Tetragonal Ni2BiBr from first principles

Ni2BiBr was built from Ni2AsBr (P-4m2; itself made from PtS by substitution) by replacing As by Bi.

How was it computed?
The geometry is from PBEsol (our DFT code, 420 eV cutoff) under symmetry constraints. Single-point runs followed with r2SCAN (VASP). Values from the machine-learned potential PET-OMat-S and PBE (VASP) follow a separate relaxation.

Computing times, on virtual CPUs of a shared Intel Xeon (Granite Rapids) server
Method | k-points | One run
PBEsol (our DFT code) | 11×11×5 | 60 s on 1 CPU
PBE (VASP) | 11×11×5 | not given
r2SCAN (VASP) | 11×11×5 | not given
PET-OMat-S | n/a | 1.9 s on 1 CPU
One run is the wall time to compute the 4-atom cell from scratch, at fixed geometry with those k-points, plus any analysis of its bands, orbitals and charges, which differs between methods.

A machine-learned potential finds that this structure, once disturbed, distorts and gains at least 28 meV per atom. The density of states is a broadened average over interpolated bands, and can be 20% or more from the value at the Fermi level itself. The properties listed below are for a state with no moment on Ni. The formation energy's elemental references include the Br2 molecule. The Fermi velocity is from interpolated bands, which at times puts it 10 to 20% too low.

Where are the atoms?
Tetragonal, P-4m2 (No. 115), with a = 3.449 Å, c = 7.039 Å
Ni 2g (1/2, 0, 0.263)
Bi 1a (0, 0, 0)
Br 1d (0, 0, 1/2)

What does the calculation predict?
Property | PBEsol | PET-OMat-S | r2SCAN | PBE
Formation energy (eV/atom) | 0.216 | 0.214 | n/a | 0.199
Volume per atom (Å³) | 20.93 | 21.99 | n/a | 22.37
Bulk modulus (GPa) | n/a | 53 | n/a | n/a
Density of states at E_F (states/eV per atom) | 0.56 | n/a | 0.39 | 0.61
Highest phonon at Γ (cm⁻¹) | 242 | 220 | n/a | n/a
Mean Fermi velocity (10⁵ m/s) | 1.6 | n/a | 1.6 | 1.6

It has no band gap in PBEsol, and the states at the Fermi level are mainly Ni d.

What is known of its stability?
At 0 K, PBEsol finds no imaginary vibration at the zone centre, though PET-OMat-S finds it unstable, with imaginary vibration in a supercell of 16 atoms (down to 69i cm⁻¹). In PBEsol it is unstable against its elements.